Crystal record: IrRh2Co3Ni2 (C2/m)

This crystal was modelled from IrRh2Ni5 (I4/mmm) by replacing 60% of the Ni by Co in an ordered pattern.

r2SCAN: meta-GGA DFT (VASP), gave the structure
PBEsol: plane-wave DFT (VASP), relaxed for itself
MACE-MPA-0: machine-learned potential, relaxed for itself

Computing times, on virtual CPUs of a shared Intel Xeon server
Method | k-points | One run
r2SCAN (VASP) | 10×10×10 | not given
r2SCAN (GPAW) | 10×10×10 | 63 min on 8 CPUs
PBEsol (VASP) | 10×10×10 | not given
MACE-MPA-0 | n/a | under 1 s on 1 CPU
PBEsol+DMFT (w2dynamics) | 8×8×8 | not given
One run is the wall time to compute the 8-atom cell from scratch, at fixed geometry with those k-points, plus any analysis of its bands, orbitals and charges, which differs between methods. DMFT's k-points and times are for primitive cells, which can have fewer atoms, and one run covers its bands and all the iterations of its loop.

r2SCAN tends to overstate a metal's moments. The density of states is a broadened average over interpolated bands, and can be 20% or more from the value at the Fermi level itself. The spins were started parallel, and another order may lie lower.

The crystal is monoclinic (C2/m). Its primitive cell in extended XYZ format, in Å:
8
Lattice="-2.6458 2.6458 3.54 2.641 -2.641 3.5332 2.6292 2.6245 -3.5366" pbc="T T T"
Ni 0 0 0
Ni 1.321 -1.321 1.767
Co 1.312 1.315 1.768
Co -1.323 1.323 1.77
Co 1.315 1.312 -1.768
Rh -0.008 2.635 0.002
Rh 2.635 -0.008 -0.002
Ir -0.002 0.002 3.537

Property | Method and value
Formation energy (eV/atom) | r2SCAN gives 0.018, PBEsol gives 0.051, MACE-MPA-0 gives 0.048
Spin moment per atom (μB) | r2SCAN gives 1.24, PBEsol gives 0.85
Volume per atom (Å³) | r2SCAN gives 12.28, PBEsol gives 11.77, MACE-MPA-0 gives 12.46
Bulk modulus (GPa) | MACE-MPA-0 gives 235
Density of states within 0.4 eV of E_F (states/eV per atom) | r2SCAN gives 1.00, PBEsol gives 1.41

It has no band gap in r2SCAN, and the states at the Fermi level are mainly Co d, Ni d and Rh d. Dynamical mean-field theory (PBEsol+DMFT in w2dynamics; U = 7.3 eV and J = 0.88 eV on Co d; U = 8.5 eV and J = 0.93 eV on Ni d; U = 4.5 eV and J = 0.67 eV on Rh d) describes the paramagnet at 600 K. Such results depend on U and J. The paramagnet is a metal whose quasiparticles are damped, so its mass enhancement is rough. It has a mass enhancement of 2.2 and unscreened d moments of up to 1.0 μB.

At 0 K, MACE-MPA-0 finds no imaginary vibration in a supercell of 64 atoms. Its r2SCAN energy of mixing from IrRh2Ni5 and IrRh2Co5 in the I4/mmm structure is −3 meV/atom.